Relaxed structures from a DFT study of F on O's site in BeO (P63mc)

They can include metastable forms, forms that only their symmetry keeps from distorting, and reference structures, such as a clean host or a free molecule. Many lattices were held, and may come from another functional.

A supercell with the defect (36 Be, 1 F and 35 O atoms, charge +1), relaxed in r2SCAN:
72
Lattice="8.0785 0 0 4.0393 6.9962 0 0 0 8.7474" pbc="T T T"
O 2.687 1.551 1.655
O 5.395 1.551 1.655
F 8.081 1.553 1.664
O 4.041 3.885 1.656
O 6.74 3.88 1.655
O 9.421 3.88 1.655
O 5.385 6.225 1.655
O 8.08 6.217 1.657
O 10.775 6.225 1.655
Be 1.473 0.705 2.242
Be 6.602 0.704 2.242
Be 4.037 0.776 2.192
Be 2.698 3.115 2.199
Be 5.377 3.115 2.199
Be 8.077 3.259 2.242
Be 4.038 5.435 2.199
Be 6.733 5.444 2.191
Be 9.421 5.444 2.192
O 1.344 0.779 3.832
O 4.037 0.78 3.837
O 6.731 0.779 3.832
O 2.691 3.111 3.842
O 5.384 3.111 3.842
O 8.077 3.11 3.832
O 4.037 5.443 3.842
O 6.729 5.442 3.837
O 9.424 5.442 3.837
Be 2.705 1.562 4.385
Be 5.376 1.562 4.385
Be 8.08 1.553 4.379
Be 4.041 3.885 4.382
Be 6.72 3.89 4.385
Be 9.439 3.89 4.385
Be 5.385 6.204 4.385
Be 8.08 6.218 4.381
Be 10.775 6.204 4.385
O 2.696 1.553 6.026
O 5.386 1.553 6.026
O 8.08 1.553 6.027
O 4.041 3.885 6.03
O 6.733 3.886 6.026
O 9.427 3.886 6.026
O 5.388 6.216 6.026
O 8.08 6.217 6.028
O 10.772 6.216 6.026
Be 1.359 0.77 6.537
Be 6.716 0.77 6.537
Be 8.077 3.128 6.537
Be 4.038 0.776 6.561
Be 2.694 3.112 6.562
Be 5.381 3.112 6.562
Be 4.038 5.439 6.562
Be 6.733 5.444 6.561
Be 9.421 5.444 6.561
O 1.341 0.781 8.212
O 4.037 0.78 8.217
O 6.734 0.781 8.212
O 2.69 3.11 8.218
O 5.385 3.11 8.218
O 8.077 3.107 8.212
O 4.037 5.444 8.218
O 6.729 5.443 8.217
O 9.424 5.443 8.217
Be 8.08 1.553 8.524
Be 2.701 1.558 8.738
Be 5.381 1.558 8.738
Be 4.041 3.885 8.746
Be 6.726 3.888 8.738
Be 9.434 3.888 8.738
Be 5.386 6.209 8.738
Be 8.08 6.218 8.744
Be 10.774 6.21 8.738

A supercell with the defect (96 Be, 1 F and 95 O atoms, charge +1), relaxed in r2SCAN:
192
Lattice="10.7714 0 0 5.3857 9.3283 0 0 0 13.1211" pbc="T T T"
O 2.685 1.552 1.655
O 5.385 1.556 1.652
O 8.085 1.552 1.655
F 10.771 1.554 1.663
O 4.036 3.885 1.654
O 6.735 3.885 1.654
O 9.43 3.882 1.655
O 12.112 3.882 1.655
O 5.385 6.222 1.654
O 8.077 6.218 1.652
O 10.771 6.217 1.655
O 13.465 6.218 1.652
O 6.73 8.558 1.655
O 9.424 8.551 1.655
O 12.118 8.551 1.655
O 14.812 8.558 1.655
Be 1.482 0.699 2.243
Be 9.29 0.7 2.243
Be 4.059 0.774 2.191
Be 6.713 0.774 2.191
Be 2.702 3.115 2.198
Be 5.386 3.112 2.191
Be 8.07 3.115 2.198
Be 10.771 3.266 2.243
Be 4.042 5.44 2.191
Be 6.73 5.44 2.191
Be 9.418 5.46 2.191
Be 12.125 5.46 2.191
Be 5.386 7.764 2.198
Be 8.091 7.758 2.191
Be 10.772 7.774 2.191
Be 13.452 7.758 2.191
O 1.347 0.778 3.83
O 4.039 0.779 3.838
O 6.733 0.779 3.838
O 9.425 0.778 3.83
O 2.693 3.11 3.841
O 5.386 3.11 3.84
O 8.079 3.11 3.841
O 10.772 3.11 3.83
O 4.04 5.442 3.84
O 6.732 5.442 3.84
O 9.425 5.44 3.838
O 12.119 5.44 3.838
O 5.386 7.774 3.841
O 8.077 7.774 3.838
O 10.772 7.774 3.84
O 13.466 7.774 3.838
Be 2.705 1.562 4.39
Be 5.385 1.557 4.381
Be 8.066 1.562 4.39
Be 10.771 1.555 4.384
Be 4.043 3.889 4.38
Be 6.727 3.889 4.381
Be 9.412 3.894 4.39
Be 12.13 3.894 4.39
Be 5.385 6.213 4.381
Be 8.076 6.217 4.381
Be 10.771 6.221 4.38
Be 13.466 6.217 4.381
Be 6.732 8.536 4.39
Be 9.427 8.55 4.38
Be 12.116 8.55 4.38
Be 14.811 8.536 4.39
O 2.692 1.554 6.027
O 5.385 1.554 6.026
O 8.079 1.554 6.027
O 10.771 1.554 6.019
O 4.039 3.886 6.027
O 6.732 3.886 6.027
O 9.425 3.886 6.027
O 12.117 3.886 6.027
O 5.385 6.219 6.027
O 8.078 6.219 6.027
O 10.771 6.218 6.026
O 13.464 6.219 6.026
O 6.732 8.551 6.027
O 9.425 8.551 6.026
O 12.118 8.551 6.026
O 14.81 8.551 6.027
Be 1.348 0.777 6.565
Be 4.042 0.776 6.565
Be 6.73 0.776 6.565
Be 9.424 0.777 6.565
Be 2.696 3.111 6.566
Be 5.386 3.11 6.565
Be 8.076 3.111 6.566
Be 10.772 3.112 6.565
Be 4.04 5.442 6.565
Be 6.732 5.442 6.565
Be 9.425 5.445 6.565
Be 12.118 5.445 6.565
Be 5.386 7.771 6.566
Be 8.081 7.772 6.565
Be 10.772 7.774 6.564
Be 13.462 7.773 6.565
O 1.346 0.778 8.214
O 4.04 0.777 8.213
O 6.732 0.777 8.213
O 9.426 0.778 8.214
O 2.693 3.11 8.213
O 5.386 3.11 8.215
O 8.078 3.11 8.213
O 10.772 3.108 8.214
O 4.039 5.442 8.215
O 6.732 5.442 8.215
O 9.425 5.442 8.214
O 12.118 5.442 8.213
O 5.386 7.773 8.213
O 8.079 7.774 8.214
O 10.772 7.774 8.214
O 13.464 7.774 8.213
Be 2.696 1.556 8.742
Be 5.385 1.555 8.747
Be 8.075 1.556 8.742
Be 10.771 1.555 8.741
Be 4.041 3.887 8.747
Be 6.73 3.887 8.747
Be 9.422 3.889 8.742
Be 12.12 3.889 8.742
Be 5.385 6.217 8.747
Be 8.078 6.218 8.747
Be 10.771 6.22 8.747
Be 13.464 6.218 8.747
Be 6.733 8.547 8.742
Be 14.81 8.547 8.742
Be 9.426 8.55 8.747
Be 12.117 8.55 8.747
O 2.694 1.554 10.399
O 5.385 1.554 10.402
O 8.077 1.554 10.399
O 10.771 1.554 10.409
O 4.039 3.886 10.402
O 6.732 3.886 10.402
O 9.424 3.888 10.399
O 12.118 3.888 10.399
O 5.385 6.219 10.402
O 8.078 6.219 10.402
O 10.771 6.219 10.402
O 13.464 6.219 10.402
O 6.733 8.549 10.399
O 14.809 8.549 10.399
O 9.425 8.551 10.402
O 12.117 8.551 10.402
Be 1.362 0.769 10.903
Be 4.043 0.776 10.93
Be 6.728 0.776 10.93
Be 9.41 0.769 10.903
Be 2.697 3.112 10.928
Be 5.386 3.11 10.932
Be 8.075 3.112 10.928
Be 10.772 3.127 10.903
Be 4.04 5.441 10.932
Be 6.732 5.441 10.932
Be 9.425 5.446 10.93
Be 12.119 5.446 10.93
Be 5.386 7.77 10.928
Be 8.082 7.771 10.93
Be 10.772 7.774 10.932
Be 13.461 7.771 10.93
O 1.344 0.779 12.586
O 4.037 0.778 12.589
O 6.735 0.778 12.589
O 9.428 0.779 12.586
O 2.691 3.109 12.59
O 5.386 3.11 12.589
O 8.081 3.109 12.59
O 10.772 3.106 12.586
O 4.04 5.442 12.589
O 6.732 5.442 12.589
O 9.426 5.439 12.589
O 12.118 5.439 12.589
O 5.386 7.776 12.59
O 8.077 7.775 12.589
O 10.772 7.774 12.589
O 13.466 7.775 12.589
Be 10.771 1.555 12.891
Be 2.702 1.559 13.111
Be 5.385 1.557 13.116
Be 8.069 1.559 13.111
Be 4.042 3.888 13.119
Be 6.729 3.888 13.119
Be 9.416 3.892 13.111
Be 12.126 3.892 13.111
Be 5.385 6.215 13.119
Be 8.076 6.218 13.116
Be 10.771 6.221 13.118
Be 13.466 6.218 13.116
Be 6.732 8.54 13.111
Be 9.426 8.55 13.118
Be 12.116 8.55 13.118
Be 14.81 8.54 13.111

A supercell with the defect (36 Be, 1 F and 35 O atoms, charge +1), relaxed in HSE06 with r2SCAN's correction to the forces for the k-mesh:
72
Lattice="8.0527 0 0 4.0263 6.9738 0 0 0 8.7199" pbc="T T T"
O 2.679 1.547 1.649
O 5.377 1.547 1.649
O 6.717 3.867 1.649
O 9.392 3.867 1.649
O 5.368 6.204 1.649
O 10.741 6.204 1.649
F 8.055 1.547 1.661
O 4.028 3.873 1.65
O 8.054 6.197 1.651
Be 1.466 0.703 2.235
Be 6.582 0.703 2.235
Be 4.025 0.774 2.184
Be 2.69 3.105 2.191
Be 5.36 3.105 2.191
Be 8.051 3.247 2.235
Be 4.025 5.417 2.191
Be 6.711 5.426 2.184
Be 9.391 5.426 2.184
O 1.34 0.777 3.822
O 4.024 0.778 3.824
O 6.709 0.777 3.822
O 2.683 3.101 3.829
O 5.366 3.101 3.829
O 8.051 3.1 3.822
O 4.024 5.425 3.829
O 6.708 5.425 3.824
O 9.394 5.425 3.824
Be 8.054 1.548 4.368
Be 2.696 1.557 4.371
Be 5.359 1.557 4.371
Be 4.028 3.873 4.368
Be 6.699 3.878 4.371
Be 9.408 3.878 4.371
Be 5.368 6.185 4.371
Be 8.054 6.198 4.366
Be 10.74 6.185 4.371
O 2.687 1.548 6.007
O 5.369 1.548 6.007
O 8.054 1.548 6.01
O 4.028 3.873 6.01
O 6.712 3.874 6.007
O 9.397 3.874 6.007
O 5.371 6.196 6.007
O 8.054 6.197 6.009
O 10.738 6.196 6.007
Be 1.355 0.768 6.518
Be 4.025 0.773 6.54
Be 6.695 0.768 6.518
Be 2.686 3.102 6.541
Be 5.364 3.102 6.541
Be 8.051 3.117 6.518
Be 4.025 5.422 6.541
Be 6.712 5.427 6.54
Be 9.391 5.427 6.54
O 1.338 0.778 8.186
O 4.024 0.777 8.191
O 6.711 0.778 8.186
O 2.681 3.101 8.191
O 5.368 3.101 8.191
O 8.051 3.098 8.186
O 4.024 5.427 8.191
O 6.708 5.425 8.191
O 9.394 5.425 8.191
Be 8.054 1.548 8.497
Be 2.692 1.554 8.711
Be 5.363 1.554 8.71
Be 4.027 3.873 8.719
Be 6.704 3.877 8.71
Be 9.404 3.877 8.71
Be 5.369 6.189 8.711
Be 8.054 6.198 8.717
Be 10.739 6.189 8.71

A supercell with the defect (36 Be, 1 F and 35 O atoms, charge +1), relaxed in PBEsol with r2SCAN's correction to the forces for the k-mesh:
72
Lattice="8.0834 0 0 4.0417 7.0004 0 0 0 8.7516" pbc="T T T"
O 2.689 1.554 1.654
O 5.398 1.554 1.654
F 8.086 1.554 1.661
O 4.044 3.888 1.655
O 6.742 3.882 1.654
O 9.429 3.882 1.654
O 5.388 6.227 1.654
O 8.085 6.221 1.656
O 10.783 6.227 1.654
Be 1.471 0.707 2.242
Be 6.608 0.706 2.242
Be 4.04 0.777 2.192
Be 2.701 3.117 2.199
Be 5.38 3.117 2.199
Be 8.082 3.258 2.242
Be 4.04 5.437 2.199
Be 6.736 5.447 2.192
Be 9.427 5.447 2.192
O 1.344 0.78 3.836
O 4.04 0.781 3.838
O 6.735 0.78 3.836
O 2.693 3.113 3.843
O 5.387 3.113 3.843
O 8.082 3.112 3.836
O 4.04 5.446 3.843
O 6.733 5.446 3.838
O 9.43 5.446 3.838
Be 2.706 1.563 4.387
Be 5.38 1.563 4.387
Be 8.085 1.554 4.385
Be 4.043 3.888 4.384
Be 6.725 3.892 4.387
Be 9.444 3.892 4.387
Be 5.388 6.208 4.387
Be 8.085 6.221 4.382
Be 10.781 6.208 4.387
O 2.698 1.554 6.029
O 5.389 1.554 6.029
O 8.085 1.554 6.034
O 4.043 3.888 6.032
O 6.737 3.889 6.029
O 9.433 3.889 6.029
O 5.391 6.22 6.029
O 8.085 6.221 6.03
O 10.779 6.22 6.029
Be 1.36 0.771 6.543
Be 6.72 0.771 6.544
Be 8.082 3.129 6.543
Be 4.04 0.776 6.564
Be 2.696 3.114 6.565
Be 5.384 3.114 6.565
Be 4.04 5.443 6.565
Be 6.737 5.447 6.564
Be 9.427 5.447 6.564
O 1.344 0.78 8.217
O 4.04 0.78 8.22
O 6.735 0.78 8.217
O 2.692 3.112 8.221
O 5.388 3.112 8.221
O 8.082 3.112 8.217
O 4.04 5.447 8.221
O 6.734 5.446 8.22
O 9.429 5.446 8.22
Be 8.085 1.554 8.537
Be 2.703 1.559 8.742
Be 5.383 1.559 8.742
Be 4.043 3.888 8.75
Be 6.73 3.892 8.742
Be 9.44 3.892 8.742
Be 5.39 6.212 8.742
Be 8.085 6.221 8.748
Be 10.78 6.212 8.742
